Relaxed structures: CoPtGeSi

Films of CoPtGeSi with (010) faces were cut to different thicknesses. Each has the bulk's composition, and bare surfaces. Indices refer to the conventional cell of the ordered crystal (Pmc21). The in-plane lattice was held at the bulk's, and all atoms relaxed.

CoPtGeSi (Pmc21), relaxed in r2SCAN (VASP):
{"group": "Pmc2_1", "cell": {"a": 3.447, "b": 6.067, "c": 5.327}, "sites": [["Co", "2a", 0, 0.0407, 0.5009], ["Ge", "2a", 0, 0.3084, 0.1789], ["Pt", "2b", 0.5, 0.4266, 0.5129], ["Si", "2b", 0.5, 0.1376, 0.8073]]}

The (010) surface of CoPtGeSi (Pmc21), 6.0 Å film, relaxed in r2SCAN (VASP):
8
Lattice="5.3261 0 0 0 3.4475 0 0 0 18.1493" pbc="T T F"
Pt 5.285 1.724 6.796
Ge 3.598 0 7.117
Si 1.682 1.724 8.333
Co 0.087 0 8.842
Co 2.75 0 9.308
Si 4.345 1.724 9.816
Ge 0.935 0 11.032
Pt 2.622 1.724 11.353

The (010) surface of CoPtGeSi (Pmc21), 12.1 Å film, relaxed in r2SCAN (VASP):
16
Lattice="5.3261 0 0 0 3.4475 0 0 0 24.186" pbc="T T F"
Pt 5.248 1.724 6.779
Ge 3.564 0 7.106
Si 1.651 1.724 8.313
Co 0.032 0 8.812
Co 2.717 0 9.301
Si 4.325 1.724 9.889
Ge 0.995 0 10.925
Pt 2.772 1.724 11.66
Pt 0.109 1.724 12.526
Ge 3.658 0 13.261
Si 1.662 1.724 14.297
Co 0.054 0 14.885
Co 2.695 0 15.374
Si 4.314 1.724 15.873
Ge 0.901 0 17.08
Pt 2.585 1.724 17.407

The (010) surface of CoPtGeSi (Pmc21), 18.1 Å film, relaxed in r2SCAN (VASP):
24
Lattice="5.3261 0 0 0 3.4475 0 0 0 30.2228" pbc="T T F"
Pt 5.233 1.724 6.779
Ge 3.548 0 7.103
Si 1.633 1.724 8.317
Co 0.019 0 8.808
Co 2.705 0 9.292
Si 4.325 1.724 9.895
Ge 0.984 0 10.926
Pt 2.758 1.724 11.644
Pt 0.096 1.724 12.523
Ge 3.64 0 13.246
Si 1.657 1.724 14.289
Co 0.032 0 14.858
Co 2.695 0 15.365
Si 4.32 1.724 15.934
Ge 0.977 0 16.976
Pt 2.759 1.724 17.7
Pt 0.095 1.724 18.579
Ge 3.647 0 19.297
Si 1.662 1.724 20.328
Co 0.042 0 20.93
Co 2.682 0 21.415
Si 4.296 1.724 21.905
Ge 0.885 0 23.12
Pt 2.57 1.724 23.444
